Computed properties of MgHfSb (P4/nmm)

The starting structure is a calculated one from the Open Quantum Materials Database.

The geometry is from r2SCAN (our DFT code, 500 eV cutoff) under symmetry constraints. Values from the hybrid HSE06 (our DFT code) follow a separate relaxation.

Computing times, on virtual CPUs of a shared AMD EPYC server
Method | k-points | One run
r2SCAN (our DFT code) | 9×9×5 | 48 s on 1 CPU
MS-B86bl (VASP) | 9×9×5 | not given
rSCAN (VASP) | 9×9×5 | not given
HSE06 (our DFT code) | 7×7×4 | 44 s on 4 CPUs
One run is the wall time to compute the 6-atom cell from scratch, at fixed geometry with those k-points, plus any analysis of its bands, orbitals and charges, which differs between methods.

The plasma energy is the unscreened one, from the bands' slopes on the Fermi surface, which was sampled on a fine grid of its own, and not on the k-mesh. It is not the plasmon's energy, which is shifted by transitions between bands. Among metals that have been measured, Drude fits to optical data mostly come within 10% of such values for simple and noble metals. They are up to about 40% lower for transition metals and their compounds, and lower still for strongly correlated ones. The mean over directions is a root mean square, and can be far from the value in any one direction: here the values in the basal plane and along c differ by a factor of up to 3.7. Spin-orbit coupling can matter with Hf: in tests on metals with 5d elements, it lowered the plasma energy by 5% typically and 17% at most. The resistivity is only the part that phonons cause in a perfect, ordered crystal, by the Boltzmann equation with harmonic phonons and no thermal expansion. In tests, half of 74 compounds measured 1.1 to 2 times r2SCAN's value, or 1.2 to 2.1 times PBEsol's, in part from their defects. A quarter measured more, carbides often several times as much, and a few about a third less than was computed. Spin-orbit coupling is left out, and can matter with Hf: in tests with Ta, W, Re, Ir and Pt, leaving it out put the resistivity 4 to 36% low. The mean over directions is the inverse of the mean conductivity, and is near a polycrystal's value. HSE06 tends to make a metal's bands too wide and its moments too large, so a GGA is often nearer to measurement.

The crystal is tetragonal (P4/nmm). Its primitive cell in POSCAR format:
MgHfSb
1.0
4.2925 0 0
0 4.2925 0
0 0 7.393
Mg Sb Hf
2 2 2
Direct
0.5 0 0.3206
0 0.5 0.6794
0.5 0 0.7115
0 0.5 0.2885
0 0 0
0.5 0.5 0

Property | r2SCAN | HSE06
Formation energy (eV/atom) | −0.517 | −0.523
Volume per atom (Å³) | 22.70 | 22.73
Resistivity from phonons at 300 K (mean over directions), in μΩ cm | 15.5 | n/a
Drude plasma energy (mean over directions), in eV | 3.17 | n/a

It has no band gap in r2SCAN, and the states at the Fermi level are mainly Hf d. It has none in HSE06 either.

At 0 K, r2SCAN finds no imaginary vibration in a supercell of 108 atoms.